Relaxed structures: Ca2MnSbO6

In Ca2MnSbO6, one Sb atom in 4 was replaced by Ge or As. All runs used one cell of 40 atoms, in which the atoms and the lattice relaxed.

Ca2MnSbO6 (C2/m), spin-polarized, not the ground state, relaxed in r2SCAN:
{"group": "C2/m", "cell": {"a": 9.639, "b": 5.398, "c": 5.394, "beta": 122.66}, "sites": [["Ca", "4i", 0.2475, 0.5, 0.2262], ["Mn", "2a", 0, 0, 0], ["O", "4i", 0.233, 0.5, 0.6367], ["O", "8j", 0.055, 0.2458, 0.8094], ["Sb", "2d", 0, 0.5, 0.5]]}

Ca2MnSbO6 (C2/m), spin-polarized, not the ground state, relaxed in HISS:
{"group": "C2/m", "cell": {"a": 9.63, "b": 5.362, "c": 5.346, "beta": 122.61}, "sites": [["Ca", "4i", 0.2482, 0.5, 0.2267], ["Mn", "2a", 0, 0, 0], ["O", "4i", 0.2302, 0.5, 0.6353], ["O", "8j", 0.0532, 0.2462, 0.8069], ["Sb", "2d", 0, 0.5, 0.5]]}

Ge substituting for Sb in Ca2MnSbO6 (C2/m), 1 in 4, spin-polarized, not the ground state, relaxed in r2SCAN:
{"group": "C2/m", "cell": {"a": 10.9, "b": 10.856, "c": 9.384, "beta": 125.24}, "sites": [["Ca", "4i", 0.1276, 0.5, 0.2573], ["Ca", "4i", 0.1436, 0, 0.2603], ["Ca", "8j", 0.1273, 0.2596, 0.7423], ["Ge", "2d", 0, 0.5, 0.5], ["Mn", "4f", 0.25, 0.25, 0.5], ["Mn", "4i", 0.2489, 0, 0.9997], ["O", "4i", 0.0764, 0, 0.7497], ["O", "4i", 0.0865, 0.5, 0.7461], ["O", "8j", 0.0813, 0.2481, 0.25], ["O", "8j", 0.1416, 0.3772, 0.5365], ["O", "8j", 0.1507, 0.3758, 0.0492], ["O", "8j", 0.151, 0.1261, 0.5513], ["O", "8j", 0.1516, 0.124, 0.0523], ["Sb", "2c", 0, 0, 0.5], ["Sb", "4g", 0, 0.2496, 0]]}

Ge substituting for Sb in Ca2MnSbO6 (C2/m), 1 in 4, spin-polarized, not the ground state, relaxed in PBEsol:
{"group": "C2/m", "cell": {"a": 10.887, "b": 10.84, "c": 9.351, "beta": 125.29}, "sites": [["Ca", "4i", 0.1282, 0.5, 0.257], ["Ca", "4i", 0.1442, 0, 0.2608], ["Ca", "8j", 0.1281, 0.2597, 0.7427], ["Ge", "2d", 0, 0.5, 0.5], ["Mn", "4f", 0.25, 0.25, 0.5], ["Mn", "4i", 0.2492, 0, 0.0001], ["O", "4i", 0.0763, 0, 0.7523], ["O", "4i", 0.0856, 0.5, 0.7478], ["O", "8j", 0.0812, 0.2478, 0.2531], ["O", "8j", 0.1432, 0.3765, 0.5382], ["O", "8j", 0.1526, 0.3764, 0.0511], ["O", "8j", 0.1533, 0.1269, 0.5534], ["O", "8j", 0.1536, 0.1233, 0.0547], ["Sb", "2c", 0, 0, 0.5], ["Sb", "4g", 0, 0.2495, 0]]}

Ge substituting for Sb in Ca2MnSbO6 (C2/m), 1 in 4, spin-polarized, not the ground state, relaxed in r2SCAN+rVV10:
{"group": "C2/m", "cell": {"a": 10.882, "b": 10.824, "c": 9.356, "beta": 125.3}, "sites": [["Ca", "4i", 0.1274, 0.5, 0.2572], ["Ca", "4i", 0.1434, 0, 0.2604], ["Ca", "8j", 0.1272, 0.2594, 0.7425], ["Ge", "2d", 0, 0.5, 0.5], ["Mn", "4f", 0.25, 0.25, 0.5], ["Mn", "4i", 0.249, 0, 0.9998], ["O", "4i", 0.0764, 0, 0.7502], ["O", "4i", 0.0866, 0.5, 0.7465], ["O", "8j", 0.0813, 0.2479, 0.2504], ["O", "8j", 0.1415, 0.3772, 0.5363], ["O", "8j", 0.1508, 0.3759, 0.0494], ["O", "8j", 0.1512, 0.1262, 0.5515], ["O", "8j", 0.1517, 0.1239, 0.0523], ["Sb", "2c", 0, 0, 0.5], ["Sb", "4g", 0, 0.2496, 0]]}

As substituting for Sb in Ca2MnSbO6 (C2/m), 1 in 4, spin-polarized, not the ground state, relaxed in r2SCAN:
{"group": "C2/m", "cell": {"a": 10.72, "b": 10.725, "c": 9.596, "beta": 122.9}, "sites": [["As", "2d", 0, 0.5, 0.5], ["Ca", "4i", 0.1317, 0.5, 0.2563], ["Ca", "4i", 0.1465, 0, 0.259], ["Ca", "8j", 0.1323, 0.2574, 0.7458], ["Mn", "4f", 0.25, 0.25, 0.5], ["Mn", "4i", 0.2426, 0, 0.9896], ["O", "4i", 0.0648, 0, 0.7327], ["O", "4i", 0.0696, 0.5, 0.7171], ["O", "8j", 0.0712, 0.2495, 0.2353], ["O", "8j", 0.1438, 0.3774, 0.5435], ["O", "8j", 0.1548, 0.3773, 0.0549], ["O", "8j", 0.1554, 0.1279, 0.5562], ["O", "8j", 0.1555, 0.1226, 0.056], ["Sb", "2c", 0, 0, 0.5], ["Sb", "4g", 0, 0.2496, 0]]}

As substituting for Sb in Ca2MnSbO6 (C2/m), 1 in 4, spin-polarized, not the ground state, relaxed in PBEsol:
{"group": "C2/m", "cell": {"a": 10.706, "b": 10.71, "c": 9.554, "beta": 122.81}, "sites": [["As", "2d", 0, 0.5, 0.5], ["Ca", "4i", 0.1323, 0.5, 0.2572], ["Ca", "4i", 0.1477, 0, 0.2594], ["Ca", "8j", 0.1331, 0.2577, 0.7463], ["Mn", "4f", 0.25, 0.25, 0.5], ["Mn", "4i", 0.2413, 0, 0.9877], ["O", "4i", 0.0644, 0, 0.7352], ["O", "4i", 0.0699, 0.5, 0.7188], ["O", "8j", 0.0713, 0.2498, 0.2376], ["O", "8j", 0.1455, 0.3766, 0.5446], ["O", "8j", 0.1568, 0.3779, 0.0573], ["O", "8j", 0.1569, 0.1283, 0.5582], ["O", "8j", 0.1571, 0.122, 0.0577], ["Sb", "2c", 0, 0, 0.5], ["Sb", "4g", 0, 0.2496, 0]]}

As substituting for Sb in Ca2MnSbO6 (C2/m), 1 in 4, spin-polarized, not the ground state, relaxed in r2SCAN+rVV10:
{"group": "C2/m", "cell": {"a": 10.714, "b": 10.7, "c": 9.546, "beta": 123.1}, "sites": [["As", "2d", 0, 0.5, 0.5], ["Ca", "4i", 0.131, 0.5, 0.2561], ["Ca", "4i", 0.146, 0, 0.2593], ["Ca", "8j", 0.1318, 0.2572, 0.7459], ["Mn", "4f", 0.25, 0.25, 0.5], ["Mn", "4i", 0.2438, 0, 0.9913], ["O", "4i", 0.0658, 0, 0.7341], ["O", "4i", 0.0709, 0.5, 0.7193], ["O", "8j", 0.0722, 0.249, 0.2369], ["O", "8j", 0.1432, 0.3776, 0.5428], ["O", "8j", 0.1543, 0.3772, 0.0542], ["O", "8j", 0.1554, 0.1279, 0.556], ["O", "8j", 0.1555, 0.1226, 0.056], ["Sb", "2c", 0, 0, 0.5], ["Sb", "4g", 0, 0.2494, 0]]}

As substituting for Sb in Ca2MnSbO6 (C2/m), 1 in 4, spin-polarized, not the ground state, relaxed in HSE06:
{"group": "C2/m", "cell": {"a": 10.662, "b": 10.7, "c": 9.641, "beta": 122.61}, "sites": [["As", "2d", 0, 0.5, 0.5], ["Ca", "4i", 0.1323, 0.5, 0.2561], ["Ca", "4i", 0.1471, 0, 0.2583], ["Ca", "8j", 0.1328, 0.2574, 0.7454], ["Mn", "4f", 0.25, 0.25, 0.5], ["Mn", "4i", 0.2413, 0, 0.9879], ["O", "4i", 0.0627, 0, 0.7297], ["O", "4i", 0.0674, 0.5, 0.7132], ["O", "8j", 0.0691, 0.25, 0.2321], ["O", "8j", 0.1443, 0.3772, 0.5439], ["O", "8j", 0.1552, 0.3775, 0.0556], ["O", "8j", 0.1553, 0.128, 0.5562], ["O", "8j", 0.1554, 0.1225, 0.0557], ["Sb", "2c", 0, 0, 0.5], ["Sb", "4g", 0, 0.2498, 0]]}

As substituting for Sb in Ca2MnSbO6 (C2/m), 1 in 4, spin-polarized, not the ground state, relaxed in HISS:
{"group": "C2/m", "cell": {"a": 10.624, "b": 10.648, "c": 9.586, "beta": 122.82}, "sites": [["As", "2d", 0, 0.5, 0.5], ["Ca", "4i", 0.1315, 0.5, 0.2557], ["Ca", "4i", 0.1463, 0, 0.2581], ["Ca", "8j", 0.132, 0.2573, 0.7451], ["Mn", "4f", 0.25, 0.25, 0.5], ["Mn", "4i", 0.2423, 0, 0.9893], ["O", "4i", 0.064, 0, 0.7298], ["O", "4i", 0.0689, 0.5, 0.714], ["O", "8j", 0.0705, 0.2496, 0.2326], ["O", "8j", 0.1426, 0.3778, 0.5419], ["O", "8j", 0.1536, 0.3772, 0.0532], ["O", "8j", 0.1542, 0.1278, 0.5544], ["O", "8j", 0.1542, 0.1228, 0.054], ["Sb", "2c", 0, 0, 0.5], ["Sb", "4g", 0, 0.2497, 0]]}
